Tetragonal SrGeSSe from first principles

This crystal was derived from SrPbSSe (P4/mmm) by replacing Pb by Ge.

We optimised the atoms and lattice with plane-wave r2SCAN in VASP, keeping the symmetry. For comparison we relaxed it with the hybrid HSE06 (VASP), PBEsol (Quantum ESPRESSO) and the machine-learned potential PET-OMat-S.

Computing times, on virtual CPUs of a shared Intel Xeon server
Method | k-points | One run
r2SCAN (VASP) | 7×7×5 | not given
r2SCAN (GPAW) | 7×7×5 | 69 s on 2 CPUs
PBEsol (Quantum ESPRESSO) | 7×7×5 | not given
TASK (GPAW) | 7×7×5 | 38 s on 2 CPUs
TASK (GPAW, second run) | 7×7×5 | 33 s on 2 CPUs
r2SCAN0 (VASP) | 4×4×3 | not given
HSE06 (VASP) | 4×4×3 | not given
PET-OMat-S | n/a | under 1 s on 1 CPU
One run is the wall time to compute the 4-atom cell from scratch, at fixed geometry with those k-points, plus any analysis of its bands, orbitals and charges, which differs between methods. Semilocal runs correct the energies, forces and stresses of r2SCAN0 (VASP) and HSE06 (VASP) for a coarse k-mesh, and a single run's time leaves them out.

A machine-learned potential finds that this structure, once disturbed, distorts and gains at least 143 meV per atom. The formation energy's elemental references include the S8 molecule. The HSE06 k-mesh is coarse, which can put its gap about 0.05 eV off.

The crystal is tetragonal (P4/mmm). Its primitive cell in extended XYZ format, in Å:
4
Lattice="4.2117 0 0 0 4.2117 0 0 0 5.8063" pbc="T T T"
S 0 0 2.903
Se 2.106 2.106 0
Sr 0 0 0
Ge 2.106 2.106 2.903

Sr has 2 S at 2.90 and 4 Se at 2.98 Å; Ge has 4 S at 2.98 and 2 Se at 2.90 Å.

At 0 K, r2SCAN finds it unstable, with imaginary vibration at the zone centre (down to 204i cm⁻¹).

Property | r2SCAN | HSE06 | PBEsol | PET-OMat-S
Band gap (eV) | 0.79 | 1.11 | 0.55 | n/a
Formation energy (eV/atom) | −1.141 | −1.066 | −1.064 | −1.031
Volume per atom (Å³) | 25.75 | 25.61 | 24.76 | 26.20
Bulk modulus (GPa) | n/a | n/a | n/a | 51
Harmonic-mean electron mass (m_e) | 0.179 | 0.183 | n/a | n/a
Harmonic-mean hole mass (m_e) | 0.12 | 0.13 | n/a | n/a
Shear modulus (GPa) | n/a | n/a | n/a | 28

In r2SCAN the gap is direct; the valence edge is mainly Ge s, S p and Se p; the conduction edge is mainly Ge p. r2SCAN0 typically makes a semiconductor's gap 0.7 eV too wide. The hybrid r2SCAN0 in the program VASP disagrees on the band gap, giving 1.85 eV.